Relaxed structures: InAlSe2

Films of InAlSe2 with (11-20) faces were cut to different thicknesses. Each has the bulk's composition, and bare surfaces. Indices refer to the conventional cell of the ordered crystal (R3m). The in-plane lattice was held at the bulk's, and all atoms relaxed.

InAlSe2 (R3m), relaxed in PBEsol:
{"group": "R3m", "cell": {"a": 3.713, "c": 22.682}, "sites": [["Al", "3a", 0, 0, 0.8335], ["In", "3a", 0, 0, 0.0003], ["Se", "3a", 0, 0, 0.2296], ["Se", "3a", 0, 0, 0.4384]]}

The (11-20) surface of InAlSe2 (R3m), 3.7 Å film, relaxed in PBEsol:
8
Lattice="7.8586 0 0 -1.7545 6.1876 0 0 0 14.8566" pbc="T T F"
Se 2.365 0.415 6.257
Se 4.2 4.225 6.257
In -0.653 2.331 6.699
Al 2.404 5.414 7.406
Al 3.282 2.32 7.451
In -1.531 5.425 8.157
Se 5.077 1.132 8.6
Se 1.488 3.509 8.6

The (11-20) surface of InAlSe2 (R3m), 3.7 Å film, relaxed in r2SCAN:
8
Lattice="7.9971 0.0211 0 -1.7688 6.238 0 0 0 14.8566" pbc="T T F"
Se 2.425 0.416 6.293
Se 4.27 4.282 6.293
In -0.661 2.353 6.634
Al 3.346 2.349 7.442
Al 2.462 5.468 7.415
In -1.546 5.472 8.223
Se 5.155 1.163 8.564
Se 1.541 3.535 8.564

The (11-20) surface of InAlSe2 (R3m), 5.6 Å film, relaxed in PBEsol:
12
Lattice="7.8586 0 0 -1.7545 6.1876 0 0 0 16.7132" pbc="T T F"
Se 3.893 4.202 6.266
Se 1.002 5.981 6.362
In 6.616 3.477 6.466
Al 3.351 2.013 6.931
Se 5.304 1.284 8.357
Se 1.452 2.693 8.357
Al 2.547 5.107 8.357
In -0.993 6.008 8.357
Al 3.351 2.013 9.782
In 6.616 3.477 10.247
Se 3.893 4.202 10.447
Se 1.002 5.981 10.351

The (11-20) surface of InAlSe2 (R3m), 5.6 Å film, relaxed in r2SCAN:
12
Lattice="7.9971 0.0211 0 -1.7688 6.238 0 0 0 16.7132" pbc="T T F"
In 6.689 3.485 6.343
Se 3.969 4.235 6.257
Se 1.058 6.085 6.35
Al 3.399 2.06 6.928
Se 5.344 1.332 8.357
Se 1.52 2.745 8.357
Al 2.627 5.176 8.357
In -0.892 5.973 8.357
Al 3.399 2.06 9.785
In 6.689 3.485 10.371
Se 1.058 6.085 10.364
Se 3.969 4.235 10.456

The (11-20) surface of InAlSe2 (R3m), 7.4 Å film, relaxed in PBEsol:
16
Lattice="7.8586 0 0 -1.7545 6.1876 0 0 0 18.5699" pbc="T T F"
Se 2.629 0.343 5.866
Se 4.257 4.144 6.047
In 6.774 2.277 6.272
Al 3.288 2.25 7.18
Al 2.49 5.343 7.203
In -1.288 5.93 7.815
Se 1.295 3.375 8.122
Se 5.046 1.109 8.435
Se 4.168 4.203 10.135
Se 2.172 0.281 10.448
In -0.411 2.836 10.754
Al 3.367 2.249 11.367
Al 2.411 5.344 11.39
In 5.897 5.371 12.298
Se 5.135 1.05 12.523
Se 1.751 3.437 12.704

The (11-20) surface of InAlSe2 (R3m), 9.3 Å film, relaxed in PBEsol:
20
Lattice="7.8586 0 0 -1.7545 6.1876 0 0 0 20.4265" pbc="T T F"
Se 3.898 4.151 6.176
Se 0.969 6.006 6.32
In 6.608 3.401 6.676
Al 3.347 2.006 7.025
Al 2.545 5.104 8.126
In -1.22 6.134 8.202
Se 5.22 1.303 8.412
Se 1.523 2.705 8.449
Al 3.303 2.078 10.213
In 6.735 3.389 10.213
Se 4.022 4.444 10.213
Se 0.927 5.866 10.213
Se 5.22 1.303 12.014
Se 1.523 2.705 11.977
In -1.22 6.134 12.225
Al 2.545 5.104 12.3
Al 3.347 2.006 13.402
In 6.608 3.401 13.751
Se 0.969 6.006 14.107
Se 3.898 4.151 14.25
